Relaxed structures: AgGaO2

Biaxial strain was applied to AgGaO2 in the (0001) plane. Positive strain is tensile. The atoms and the rest of the lattice relaxed, so that the only stress is the imposed one.

AgGaO2 (R-3m), relaxed in vdW-DF-C09 (SIESTA):
{"group": "R-3m", "cell": {"a": 3.001, "c": 18.685}, "sites": [["Ag", "3a", 0, 0, 0], ["Ga", "3b", 0, 0, 0.5], ["O", "6c", 0, 0, 0.1122]]}

AgGaO2 (R-3m), -1% biaxial strain in the (0001) plane, relaxed in r2SCAN (VASP):
{"group": "R-3m", "cell": {"a": 2.961, "c": 18.699}, "sites": [["Ag", "3a", 0, 0, 0], ["Ga", "3b", 0, 0, 0.5], ["O", "6c", 0, 0, 0.1123]]}

AgGaO2 (R-3m), -1% biaxial strain in the (0001) plane, relaxed in PBEsol (Quantum ESPRESSO):
{"group": "R-3m", "cell": {"a": 2.957, "c": 18.626}, "sites": [["Ag", "3a", 0, 0, 0], ["Ga", "3b", 0, 0, 0.5], ["O", "6c", 0, 0, 0.112]]}

AgGaO2 (R-3m), -1% biaxial strain in the (0001) plane, relaxed in LAK (VASP):
{"group": "R-3m", "cell": {"a": 3.007, "c": 18.916}, "sites": [["Ag", "3a", 0, 0, 0], ["Ga", "3b", 0, 0, 0.5], ["O", "6c", 0, 0, 0.1131]]}

AgGaO2 (R-3m), -1% biaxial strain in the (0001) plane, relaxed in vdW-DF-C09 (SIESTA):
{"group": "R-3m", "cell": {"a": 2.971, "c": 18.752}, "sites": [["Ag", "3a", 0, 0, 0], ["Ga", "3b", 0, 0, 0.5], ["O", "6c", 0, 0, 0.1119]]}

AgGaO2 (R-3m), -2% biaxial strain in the (0001) plane, relaxed in r2SCAN (VASP):
{"group": "R-3m", "cell": {"a": 2.931, "c": 18.766}, "sites": [["Ag", "3a", 0, 0, 0], ["Ga", "3b", 0, 0, 0.5], ["O", "6c", 0, 0, 0.112]]}

AgGaO2 (R-3m), -2% biaxial strain in the (0001) plane, relaxed in PBEsol (Quantum ESPRESSO):
{"group": "R-3m", "cell": {"a": 2.927, "c": 18.697}, "sites": [["Ag", "3a", 0, 0, 0], ["Ga", "3b", 0, 0, 0.5], ["O", "6c", 0, 0, 0.1116]]}

AgGaO2 (R-3m), -2% biaxial strain in the (0001) plane, relaxed in LAK (VASP):
{"group": "R-3m", "cell": {"a": 2.977, "c": 18.982}, "sites": [["Ag", "3a", 0, 0, 0], ["Ga", "3b", 0, 0, 0.5], ["O", "6c", 0, 0, 0.1128]]}

AgGaO2 (R-3m), -2% biaxial strain in the (0001) plane, relaxed in vdW-DF-C09 (SIESTA):
{"group": "R-3m", "cell": {"a": 2.941, "c": 18.817}, "sites": [["Ag", "3a", 0, 0, 0], ["Ga", "3b", 0, 0, 0.5], ["O", "6c", 0, 0, 0.1115]]}

AgGaO2 (R-3m), -3% biaxial strain in the (0001) plane, relaxed in r2SCAN (VASP):
{"group": "R-3m", "cell": {"a": 2.902, "c": 18.834}, "sites": [["Ag", "3a", 0, 0, 0], ["Ga", "3b", 0, 0, 0.5], ["O", "6c", 0, 0, 0.1116]]}

AgGaO2 (R-3m), -3% biaxial strain in the (0001) plane, relaxed in PBEsol (Quantum ESPRESSO):
{"group": "R-3m", "cell": {"a": 2.897, "c": 18.77}, "sites": [["Ag", "3a", 0, 0, 0], ["Ga", "3b", 0, 0, 0.5], ["O", "6c", 0, 0, 0.1112]]}

AgGaO2 (R-3m), -3% biaxial strain in the (0001) plane, relaxed in LAK (VASP):
{"group": "R-3m", "cell": {"a": 2.946, "c": 19.052}, "sites": [["Ag", "3a", 0, 0, 0], ["Ga", "3b", 0, 0, 0.5], ["O", "6c", 0, 0, 0.1124]]}

AgGaO2 (R-3m), -3% biaxial strain in the (0001) plane, relaxed in vdW-DF-C09 (SIESTA):
{"group": "R-3m", "cell": {"a": 2.911, "c": 18.886}, "sites": [["Ag", "3a", 0, 0, 0], ["Ga", "3b", 0, 0, 0.5], ["O", "6c", 0, 0, 0.1111]]}

AgGaO2 (R-3m), -3% biaxial strain in the (0001) plane, other dimensions held, relaxed in r2SCAN (VASP):
{"group": "R-3m", "cell": {"a": 2.902, "c": 18.634}, "sites": [["Ag", "3a", 0, 0, 0], ["Ga", "3b", 0, 0, 0.5], ["O", "6c", 0, 0, 0.1116]]}

AgGaO2 (R-3m), -3% biaxial strain in the (0001) plane, other dimensions held, relaxed in PBEsol (Quantum ESPRESSO):
{"group": "R-3m", "cell": {"a": 2.897, "c": 18.553}, "sites": [["Ag", "3a", 0, 0, 0], ["Ga", "3b", 0, 0, 0.5], ["O", "6c", 0, 0, 0.1113]]}

AgGaO2 (R-3m), -3% biaxial strain in the (0001) plane, other dimensions held, relaxed in LAK (VASP):
{"group": "R-3m", "cell": {"a": 2.946, "c": 18.852}, "sites": [["Ag", "3a", 0, 0, 0], ["Ga", "3b", 0, 0, 0.5], ["O", "6c", 0, 0, 0.1124]]}

AgGaO2 (R-3m), -3% biaxial strain in the (0001) plane, other dimensions held, relaxed in vdW-DF-C09 (SIESTA):
{"group": "R-3m", "cell": {"a": 2.911, "c": 18.686}, "sites": [["Ag", "3a", 0, 0, 0], ["Ga", "3b", 0, 0, 0.5], ["O", "6c", 0, 0, 0.1112]]}
